Relaxed structures: NbS

Films of NbS with (11-20) faces were cut to different thicknesses. Each has the bulk's composition, and bare surfaces. The in-plane lattice was held at the bulk's, and all atoms relaxed.

The (11-20) surface of NbS (P63/mmc), 4.9 Å film, relaxed in r2SCAN:
12
Lattice="6.6316 0 0 0 5.7103 0 0 0 16.2538" pbc="T T F"
S 4.974 1.007 6.333
S 1.658 4.703 6.333
Nb 0 2.855 6.85
Nb 3.316 2.855 6.85
Nb 0 0 8.127
Nb 3.316 0 8.127
S 1.658 1.725 8.127
S 4.974 3.985 8.127
Nb 0 2.855 9.404
Nb 3.316 2.855 9.404
S 4.974 1.007 9.921
S 1.658 4.703 9.921

The (11-20) surface of NbS (P63/mmc), 4.9 Å film, relaxed in PBEsol:
12
Lattice="6.5986 0 0 0 5.6358 0 0 0 16.2538" pbc="T T F"
S 4.949 0.976 6.364
S 1.65 4.66 6.364
Nb 0 2.818 6.814
Nb 3.299 2.818 6.814
Nb 0 0 8.127
Nb 3.299 0 8.127
S 1.65 1.749 8.127
S 4.949 3.887 8.127
Nb 0 2.818 9.44
Nb 3.299 2.818 9.44
S 4.949 0.976 9.89
S 1.65 4.66 9.89

The (11-20) surface of NbS (P63/mmc), 6.5 Å film, relaxed in r2SCAN:
16
Lattice="6.6316 0 0 0 5.7103 0 0 0 17.8808" pbc="T T F"
S 4.974 1.103 6.229
S 1.658 4.608 6.229
Nb 0 2.855 6.962
Nb 3.316 2.855 6.962
Nb 0 0 8.002
Nb 3.316 0 8.002
S 1.658 1.83 8.268
S 4.974 3.88 8.268
S 4.974 1.025 9.612
S 1.658 4.685 9.612
Nb 0 2.855 9.879
Nb 3.316 2.855 9.879
Nb 0 0 10.918
Nb 3.316 0 10.918
S 1.658 1.753 11.652
S 4.974 3.958 11.652

The (11-20) surface of NbS (P63/mmc), 6.5 Å film, relaxed in PBEsol:
16
Lattice="6.5986 0 0 0 5.6358 0 0 0 17.8808" pbc="T T F"
S 4.949 1.067 6.263
S 1.65 4.568 6.263
Nb 0 2.818 6.941
Nb 3.299 2.818 6.941
Nb 0 0 8.013
Nb 3.299 0 8.013
S 1.65 1.817 8.266
S 4.949 3.819 8.266
S 4.949 1.001 9.614
S 1.65 4.635 9.614
Nb 0 2.818 9.868
Nb 3.299 2.818 9.868
Nb 0 0 10.94
Nb 3.299 0 10.94
S 1.65 1.75 11.617
S 4.949 3.885 11.617

The (11-20) surface of NbS (P63/mmc), 8.1 Å film, relaxed in r2SCAN:
20
Lattice="6.6316 0 0 0 5.7103 0 0 0 19.5077" pbc="T T F"
S 4.974 1.045 6.268
S 1.658 4.666 6.268
Nb 0 2.855 6.816
Nb 3.316 2.855 6.816
S 1.658 1.853 8.125
S 4.974 3.857 8.125
Nb 0 0 8.152
Nb 3.316 0 8.152
S 4.974 0.96 9.754
Nb 0 2.855 9.754
Nb 3.316 2.855 9.754
S 1.658 4.75 9.754
Nb 0 0 11.356
Nb 3.316 0 11.356
S 1.658 1.853 11.383
S 4.974 3.857 11.383
Nb 0 2.855 12.692
Nb 3.316 2.855 12.692
S 4.974 1.045 13.24
S 1.658 4.666 13.24

The (11-20) surface of NbS (P63/mmc), 8.1 Å film, relaxed in PBEsol:
20
Lattice="6.5986 0 0 0 5.6358 0 0 0 19.5077" pbc="T T F"
S 4.949 1.006 6.324
S 1.65 4.63 6.324
Nb 0 2.818 6.82
Nb 3.299 2.818 6.82
Nb 0 0 8.147
Nb 3.299 0 8.147
S 1.65 1.837 8.14
S 4.949 3.799 8.14
S 4.949 0.938 9.754
Nb 0 2.818 9.754
Nb 3.299 2.818 9.754
S 1.65 4.698 9.754
Nb 0 0 11.36
Nb 3.299 0 11.36
S 1.65 1.837 11.368
S 4.949 3.799 11.368
Nb 0 2.818 12.688
Nb 3.299 2.818 12.688
S 4.949 1.006 13.183
S 1.65 4.63 13.183

The (11-20) surface of NbS (P63/mmc), 9.8 Å film, relaxed in r2SCAN:
24
Lattice="6.6316 0 0 0 5.7103 0 0 0 21.1346" pbc="T T F"
S 4.974 1.081 6.22
S 1.658 4.629 6.22
Nb 0 2.855 6.832
Nb 3.316 2.855 6.832
Nb 0 0 8.024
Nb 3.316 0 8.024
S 1.658 1.842 8.146
S 4.974 3.868 8.146
S 4.974 0.942 9.681
S 1.658 4.769 9.681
Nb 0 2.855 9.773
Nb 3.316 2.855 9.773
Nb 0 0 11.362
Nb 3.316 0 11.362
S 1.658 1.913 11.454
S 4.974 3.797 11.454
S 4.974 1.013 12.988
S 1.658 4.697 12.988
Nb 0 2.855 13.111
Nb 3.316 2.855 13.111
Nb 0 0 14.302
Nb 3.316 0 14.302
S 1.658 1.774 14.915
S 4.974 3.936 14.915

The (11-20) surface of NbS (P63/mmc), 9.8 Å film, relaxed in PBEsol:
24
Lattice="6.5986 0 0 0 5.6358 0 0 0 21.1346" pbc="T T F"
S 4.949 1.041 6.293
S 1.65 4.595 6.293
Nb 0 2.818 6.85
Nb 3.299 2.818 6.85
Nb 0 0 8.075
Nb 3.299 0 8.075
S 1.65 1.829 8.167
S 4.949 3.806 8.167
S 4.949 0.931 9.695
S 1.65 4.705 9.695
Nb 0 2.818 9.793
Nb 3.299 2.818 9.793
Nb 0 0 11.342
Nb 3.299 0 11.342
S 1.65 1.887 11.439
S 4.949 3.749 11.439
S 4.949 0.989 12.967
S 1.65 4.647 12.967
Nb 0 2.818 13.059
Nb 3.299 2.818 13.059
Nb 0 0 14.285
Nb 3.299 0 14.285
S 1.65 1.777 14.842
S 4.949 3.858 14.842
